Relaxed structures: Ba2VO4

Films of Ba2VO4 with (001) faces were cut to different thicknesses. Each has the bulk's composition, and bare surfaces. Indices refer to the conventional cell of the ordered crystal (I4/mmm). The in-plane lattice was held at the bulk's, and all atoms relaxed.

Ba2VO4 (I4/mmm), spin-polarized, relaxed in PBEsol (Quantum ESPRESSO):
{"group": "I4/mmm", "cell": {"a": 3.914, "c": 13.285}, "sites": [["Ba", "4e", 0, 0, 0.3557], ["O", "4c", 0, 0.5, 0], ["O", "4e", 0, 0, 0.1472], ["V", "2a", 0, 0, 0]]}

Ba2VO4 (I4/mmm), spin-polarized, relaxed in LDA (SIESTA):
{"group": "I4/mmm", "cell": {"a": 3.881, "c": 13.134}, "sites": [["Ba", "4e", 0, 0, 0.3552], ["O", "4c", 0, 0.5, 0], ["O", "4e", 0, 0, 0.148], ["V", "2a", 0, 0, 0]]}

The (001) surface of Ba2VO4 (I4/mmm), 6.6 Å film, spin-polarized, relaxed in r2SCAN (VASP):
7
Lattice="4.0336 0 0 0 4.0336 0 0 0 16.9117" pbc="T T F"
Ba 0 0 6.627
O 2.017 2.017 6.591
O 2.017 0 8.456
O 0 2.017 8.456
V 2.017 2.017 8.456
Ba 0 0 10.285
O 2.017 2.017 10.321

The (001) surface of Ba2VO4 (I4/mmm), 6.6 Å film, spin-polarized, relaxed in PBEsol (Quantum ESPRESSO):
7
Lattice="3.9145 0 0 0 3.9145 0 0 0 16.9117" pbc="T T F"
O 1.957 1.957 6.531
Ba 0 0 6.551
O 1.957 0 8.456
O 0 1.957 8.456
V 1.957 1.957 8.456
Ba 0 0 10.36
O 1.957 1.957 10.381

The (001) surface of Ba2VO4 (I4/mmm), 6.6 Å film, spin-polarized, relaxed in LDA (SIESTA):
7
Lattice="3.8809 0 0 0 3.8809 0 0 0 16.9117" pbc="T T F"
O 1.94 1.94 6.541
Ba 0 0 6.568
O 1.94 0 8.456
O 0 1.94 8.456
V 1.94 1.94 8.456
Ba 0 0 10.343
O 1.94 1.94 10.37

The (001) surface of Ba2VO4 (I4/mmm), 13.3 Å film, spin-polarized, relaxed in r2SCAN (VASP):
14
Lattice="4.0336 0 0 0 4.0336 0 0 0 23.5541" pbc="T T F"
O 2.017 2.017 6.646
Ba 0 0 6.692
O 2.017 0 8.498
O 0 2.017 8.498
V 2.017 2.017 8.495
Ba 0 0 10.354
O 2.017 2.017 10.398
O 0 0 13.156
Ba 2.017 2.017 13.2
V 0 0 15.059
O 2.017 0 15.056
O 0 2.017 15.056
O 0 0 16.908
Ba 2.017 2.017 16.862

The (001) surface of Ba2VO4 (I4/mmm), 13.3 Å film, spin-polarized, relaxed in PBEsol (Quantum ESPRESSO):
14
Lattice="3.9145 0 0 0 3.9145 0 0 0 23.5541" pbc="T T F"
O 1.957 1.957 6.532
Ba 0 0 6.558
O 1.957 0 8.447
O 0 1.957 8.447
V 1.957 1.957 8.446
Ba 0 0 10.375
O 1.957 1.957 10.41
O 0 0 13.144
Ba 1.957 1.957 13.179
V 0 0 15.108
O 1.957 0 15.107
O 0 1.957 15.107
O 0 0 17.022
Ba 1.957 1.957 16.996

The (001) surface of Ba2VO4 (I4/mmm), 13.3 Å film, spin-polarized, relaxed in LDA (SIESTA):
14
Lattice="3.8809 0 0 0 3.8809 0 0 0 23.5541" pbc="T T F"
Ba 0 0 6.616
O 1.94 1.94 6.583
O 1.94 0 8.486
O 0 1.94 8.486
V 1.94 1.94 8.485
Ba 0 0 10.399
O 1.94 1.94 10.438
O 0 0 13.117
Ba 1.94 1.94 13.155
V 0 0 15.069
O 1.94 0 15.068
O 0 1.94 15.068
Ba 1.94 1.94 16.938
O 0 0 16.971

The (001) surface of Ba2VO4 (I4/mmm), 19.9 Å film, spin-polarized, relaxed in r2SCAN (VASP):
21
Lattice="4.0336 0 0 0 4.0336 0 0 0 30.1965" pbc="T T F"
Ba 0 0 6.731
O 2.017 2.017 6.686
O 2.017 0 8.539
O 0 2.017 8.539
V 2.017 2.017 8.536
Ba 0 0 10.397
O 2.017 2.017 10.439
O 0 0 13.212
Ba 2.017 2.017 13.261
V 0 0 15.098
O 2.017 0 15.098
O 0 2.017 15.098
Ba 2.017 2.017 16.935
O 0 0 16.985
Ba 0 0 19.8
O 2.017 2.017 19.757
O 2.017 0 21.658
O 0 2.017 21.658
V 2.017 2.017 21.66
Ba 0 0 23.465
O 2.017 2.017 23.51

The (001) surface of Ba2VO4 (I4/mmm), 19.9 Å film, spin-polarized, relaxed in PBEsol (Quantum ESPRESSO):
21
Lattice="3.9145 0 0 0 3.9145 0 0 0 30.1965" pbc="T T F"
O 1.957 1.957 6.532
Ba 0 0 6.558
O 1.957 0 8.445
O 0 1.957 8.445
V 1.957 1.957 8.446
Ba 0 0 10.378
O 1.957 1.957 10.4
O 0 0 13.134
Ba 1.957 1.957 13.187
V 0 0 15.098
O 1.957 0 15.098
O 0 1.957 15.098
Ba 1.957 1.957 17.01
O 0 0 17.063
Ba 0 0 19.818
O 1.957 1.957 19.797
O 1.957 0 21.751
O 0 1.957 21.751
V 1.957 1.957 21.751
Ba 0 0 23.638
O 1.957 1.957 23.665

The (001) surface of Ba2VO4 (I4/mmm), 19.9 Å film, spin-polarized, relaxed in LDA (SIESTA) (doubtful):
21
Lattice="3.8809 0 0 0 3.8809 0 0 0 30.1965" pbc="T T F"
O 1.94 1.94 6.626
Ba 0 0 6.659
O 1.94 0 8.528
O 0 1.94 8.528
V 1.94 1.94 8.527
Ba 0 0 10.443
O 1.94 1.94 10.473
O 0 0 13.155
Ba 1.94 1.94 13.205
V 0 0 15.098
O 1.94 0 15.098
O 0 1.94 15.098
O 0 0 17.041
Ba 1.94 1.94 16.991
O 1.94 1.94 19.723
Ba 0 0 19.753
O 1.94 0 21.669
O 0 1.94 21.669
V 1.94 1.94 21.669
Ba 0 0 23.538
O 1.94 1.94 23.571
